Relaxed structures: VSe

Biaxial strain was applied to VSe in the (0001) plane. Positive strain is tensile. The atoms and the rest of the lattice relaxed, so that the only stress is the imposed one.

VSe (P63/mmc), spin-polarized, not the ground state, relaxed in r2SCAN:
{"group": "P6_3/mmc", "cell": {"a": 3.789, "c": 6.199}, "sites": [["Se", "2c", "1/3", "2/3", 0.25], ["V", "2a", 0, 0, 0]]}

VSe (P63/mmc), spin-polarized, not the ground state, relaxed in HSE06:
{"group": "P6_3/mmc", "cell": {"a": 3.791, "c": 6.241}, "sites": [["Se", "2c", "1/3", "2/3", 0.25], ["V", "2a", 0, 0, 0]]}

VSe (P63/mmc), -2% biaxial strain in the (0001) plane, spin-polarized, not the ground state, relaxed in r2SCAN:
{"group": "P6_3/mmc", "cell": {"a": 3.713, "c": 6.299}, "sites": [["Se", "2c", "1/3", "2/3", 0.25], ["V", "2a", 0, 0, 0]]}

VSe (P63/mmc), -2% biaxial strain in the (0001) plane, spin-polarized, not the ground state, relaxed in PBEsol:
{"group": "P6_3/mmc", "cell": {"a": 3.582, "c": 5.87}, "sites": [["Se", "2c", "1/3", "2/3", 0.25], ["V", "2a", 0, 0, 0]]}

VSe (P63/mmc), -2% biaxial strain in the (0001) plane, spin-polarized, not the ground state, relaxed in HSE06:
{"group": "P6_3/mmc", "cell": {"a": 3.716, "c": 6.332}, "sites": [["Se", "2c", "1/3", "2/3", 0.25], ["V", "2a", 0, 0, 0]]}

VSe (P63/mmc), -1% biaxial strain in the (0001) plane, spin-polarized, not the ground state, relaxed in r2SCAN:
{"group": "P6_3/mmc", "cell": {"a": 3.751, "c": 6.248}, "sites": [["Se", "2c", "1/3", "2/3", 0.25], ["V", "2a", 0, 0, 0]]}

VSe (P63/mmc), -1% biaxial strain in the (0001) plane, spin-polarized, not the ground state, relaxed in PBEsol:
{"group": "P6_3/mmc", "cell": {"a": 3.619, "c": 5.811}, "sites": [["Se", "2c", "1/3", "2/3", 0.25], ["V", "2a", 0, 0, 0]]}

VSe (P63/mmc), -1% biaxial strain in the (0001) plane, spin-polarized, not the ground state, relaxed in HSE06:
{"group": "P6_3/mmc", "cell": {"a": 3.754, "c": 6.285}, "sites": [["Se", "2c", "1/3", "2/3", 0.25], ["V", "2a", 0, 0, 0]]}

VSe (P63/mmc), +1% biaxial strain in the (0001) plane, spin-polarized, not the ground state, relaxed in r2SCAN:
{"group": "P6_3/mmc", "cell": {"a": 3.827, "c": 6.153}, "sites": [["Se", "2c", "1/3", "2/3", 0.25], ["V", "2a", 0, 0, 0]]}

VSe (P63/mmc), +1% biaxial strain in the (0001) plane, spin-polarized, not the ground state, relaxed in PBEsol:
{"group": "P6_3/mmc", "cell": {"a": 3.692, "c": 5.693}, "sites": [["Se", "2c", "1/3", "2/3", 0.25], ["V", "2a", 0, 0, 0]]}

VSe (P63/mmc), +1% biaxial strain in the (0001) plane, spin-polarized, not the ground state, relaxed in HSE06:
{"group": "P6_3/mmc", "cell": {"a": 3.829, "c": 6.199}, "sites": [["Se", "2c", "1/3", "2/3", 0.25], ["V", "2a", 0, 0, 0]]}

VSe (P63/mmc), +2% biaxial strain in the (0001) plane, spin-polarized, not the ground state, relaxed in r2SCAN:
{"group": "P6_3/mmc", "cell": {"a": 3.865, "c": 6.111}, "sites": [["Se", "2c", "1/3", "2/3", 0.25], ["V", "2a", 0, 0, 0]]}

VSe (P63/mmc), +2% biaxial strain in the (0001) plane, spin-polarized, not the ground state, relaxed in PBEsol:
{"group": "P6_3/mmc", "cell": {"a": 3.729, "c": 5.64}, "sites": [["Se", "2c", "1/3", "2/3", 0.25], ["V", "2a", 0, 0, 0]]}

VSe (P63/mmc), +2% biaxial strain in the (0001) plane, spin-polarized, not the ground state, relaxed in HSE06:
{"group": "P6_3/mmc", "cell": {"a": 3.867, "c": 6.16}, "sites": [["Se", "2c", "1/3", "2/3", 0.25], ["V", "2a", 0, 0, 0]]}

VSe (P63/mmc), +2% biaxial strain in the (0001) plane, other dimensions held, spin-polarized, not the ground state, relaxed in r2SCAN:
{"group": "P6_3/mmc", "cell": {"a": 3.865, "c": 6.199}, "sites": [["Se", "2c", "1/3", "2/3", 0.25], ["V", "2a", 0, 0, 0]]}

VSe (P63/mmc), +2% biaxial strain in the (0001) plane, other dimensions held, spin-polarized, not the ground state, relaxed in PBEsol:
{"group": "P6_3/mmc", "cell": {"a": 3.729, "c": 5.752}, "sites": [["Se", "2c", "1/3", "2/3", 0.25], ["V", "2a", 0, 0, 0]]}

VSe (P63/mmc), +2% biaxial strain in the (0001) plane, other dimensions held, spin-polarized, not the ground state, relaxed in HSE06:
{"group": "P6_3/mmc", "cell": {"a": 3.867, "c": 6.241}, "sites": [["Se", "2c", "1/3", "2/3", 0.25], ["V", "2a", 0, 0, 0]]}
